Relaxed structures: Pd15AuIn4

One point defect at a time was put into Pd15AuIn4: In-on-Pd antisite (site 1 of 6); Au-on-Pd antisite (site 1 of 6); Pd vacancy (site 5 of 6). The perfect cell has 40 atoms. Its lattice was held, and the atoms relaxed.

A neutral In-on-Pd antisite (site 1 of 6) in Pd15AuIn4 (P4/mmm), 40-atom cell, relaxed in r2SCAN:
{"group": "I4/mmm", "cell": {"a": 5.662, "c": 39.639}, "sites": [["Au", "4c", 0, 0.5, 0], ["In", "2a", 0, 0, 0], ["In", "8g", 0, 0.5, 0.1], ["In", "8g", 0, 0.5, 0.2001], ["Pd", "2b", 0, 0, 0.5], ["Pd", "4e", 0, 0, 0.0991], ["Pd", "4e", 0, 0, 0.1997], ["Pd", "4e", 0, 0, 0.3003], ["Pd", "4e", 0, 0, 0.4002], ["Pd", "8f", 0.25, 0.25, 0.25], ["Pd", "16m", 0.2488, 0.2488, 0.4501], ["Pd", "16m", 0.2495, 0.2495, 0.1497]]}

A neutral In-on-Pd antisite (site 1 of 6) in Pd15AuIn4 (P4/mmm), 40-atom cell, relaxed in PBEsol:
{"group": "I4/mmm", "cell": {"a": 5.62, "c": 39.318}, "sites": [["Au", "4c", 0, 0.5, 0], ["In", "2a", 0, 0, 0], ["In", "8g", 0, 0.5, 0.0999], ["In", "8g", 0, 0.5, 0.2], ["Pd", "2b", 0, 0, 0.5], ["Pd", "4e", 0, 0, 0.099], ["Pd", "4e", 0, 0, 0.1997], ["Pd", "4e", 0, 0, 0.3004], ["Pd", "4e", 0, 0, 0.4002], ["Pd", "8f", 0.25, 0.25, 0.25], ["Pd", "16m", 0.2486, 0.2486, 0.4502], ["Pd", "16m", 0.2495, 0.2495, 0.1497]]}

A neutral Au-on-Pd antisite (site 1 of 6) in Pd15AuIn4 (P4/mmm), 40-atom cell, relaxed in r2SCAN:
{"group": "I4/mmm", "cell": {"a": 5.662, "c": 39.639}, "sites": [["Au", "2a", 0, 0, 0], ["Au", "4c", 0, 0.5, 0], ["In", "8g", 0, 0.5, 0.0997], ["In", "8g", 0, 0.5, 0.2], ["Pd", "2b", 0, 0, 0.5], ["Pd", "4e", 0, 0, 0.0993], ["Pd", "4e", 0, 0, 0.1996], ["Pd", "4e", 0, 0, 0.3004], ["Pd", "4e", 0, 0, 0.4005], ["Pd", "8f", 0.25, 0.25, 0.25], ["Pd", "16m", 0.2487, 0.2487, 0.4499], ["Pd", "16m", 0.25, 0.25, 0.1495]]}

A neutral Au-on-Pd antisite (site 1 of 6) in Pd15AuIn4 (P4/mmm), 40-atom cell, relaxed in PBEsol:
{"group": "I4/mmm", "cell": {"a": 5.62, "c": 39.318}, "sites": [["Au", "2a", 0, 0, 0], ["Au", "4c", 0, 0.5, 0], ["In", "8g", 0, 0.5, 0.0996], ["In", "8g", 0, 0.5, 0.1999], ["Pd", "2b", 0, 0, 0.5], ["Pd", "4e", 0, 0, 0.0991], ["Pd", "4e", 0, 0, 0.1995], ["Pd", "4e", 0, 0, 0.3005], ["Pd", "4e", 0, 0, 0.4007], ["Pd", "8f", 0.25, 0.25, 0.25], ["Pd", "16m", 0.2487, 0.2487, 0.4502], ["Pd", "16m", 0.25, 0.25, 0.1494]]}

A neutral Pd vacancy (site 5 of 6) in Pd15AuIn4 (P4/mmm), 40-atom cell, relaxed in r2SCAN:
39
Lattice="4.0033 4.0033 0 4.0033 -4.0033 0 -4.0033 0 -19.8196" pbc="T T T"
Pd 0 -3.982 -19.761
Au -1.97 -2.002 -19.761
Au 1.97 -2.002 -19.761
Pd 0 -0.021 -19.761
Pd -2.002 0 -17.852
Pd 2.002 0 -17.852
Pd 0 2.002 -17.849
In 1.959 -2.002 -15.945
Pd 0 -0.024 -15.946
Pd 4.003 0.024 -15.946
In 2.044 2.002 -15.945
Pd -2.002 0 -13.957
Pd 2.002 0 -13.957
Pd 0 -2.002 -13.938
Pd 0 2.002 -13.949
In 2.008 -2.002 -11.925
Pd 0 0 -11.945
Pd 4.003 0 -11.945
In 1.996 2.002 -11.925
Pd 0 -2.002 -9.93
Pd -2.002 0 -9.926
Pd 2.002 0 -9.926
Pd 0 2.002 -9.921
In 2.001 -2.002 -7.922
Pd 0 -0.001 -7.91
Pd 4.003 0.001 -7.91
In 2.002 2.002 -7.922
Pd 4.003 -2.002 -5.899
Pd 2.002 0 -5.901
Pd 6.005 0 -5.901
Pd 4.003 2.002 -5.905
In 1.996 -2.002 -3.903
Pd 0 -0.001 -3.896
Pd 4.003 0.001 -3.896
In 2.007 2.002 -3.903
Pd 4.003 -2.002 -1.923
Pd 2.002 0 -1.914
Pd 6.005 0 -1.914
Pd 4.003 2.002 -1.916

A neutral Pd vacancy (site 5 of 6) in Pd15AuIn4 (P4/mmm), 40-atom cell, relaxed in PBEsol:
39
Lattice="3.9741 3.9741 0 3.9741 -3.9741 0 -3.9741 0 -19.6591" pbc="T T T"
Pd 0 -3.956 -19.605
Au -1.953 -1.987 -19.601
Au 1.953 -1.987 -19.601
Pd 0 -0.018 -19.605
Pd -1.987 0 -17.72
Pd 1.987 0 -17.72
Pd 0 1.987 -17.72
In 1.935 -1.987 -15.825
Pd 0 -0.007 -15.818
Pd 3.974 0.007 -15.818
In 2.039 1.987 -15.825
Pd 0 -1.987 -13.832
Pd -1.987 0 -13.846
Pd 1.987 0 -13.846
Pd 0 1.987 -13.836
In 1.993 -1.987 -11.831
Pd 0 -0.001 -11.849
Pd 3.974 0.001 -11.849
In 1.981 1.987 -11.831
Pd 0 -1.987 -9.848
Pd -1.987 0 -9.844
Pd 1.987 0 -9.844
Pd 0 1.987 -9.841
In 1.987 -1.987 -7.855
In 1.987 1.987 -7.855
Pd 0 0 -7.842
Pd 3.974 0 -7.842
Pd 1.987 0 -5.85
Pd 5.961 0 -5.85
Pd 3.974 1.987 -5.854
Pd 3.974 -1.987 -5.846
In 1.981 -1.987 -3.869
Pd 0 -0.001 -3.859
Pd 3.974 0.001 -3.859
In 1.993 1.987 -3.869
Pd 3.974 -1.987 -1.897
Pd 1.987 0 -1.89
Pd 5.961 0 -1.89
Pd 3.974 1.987 -1.889
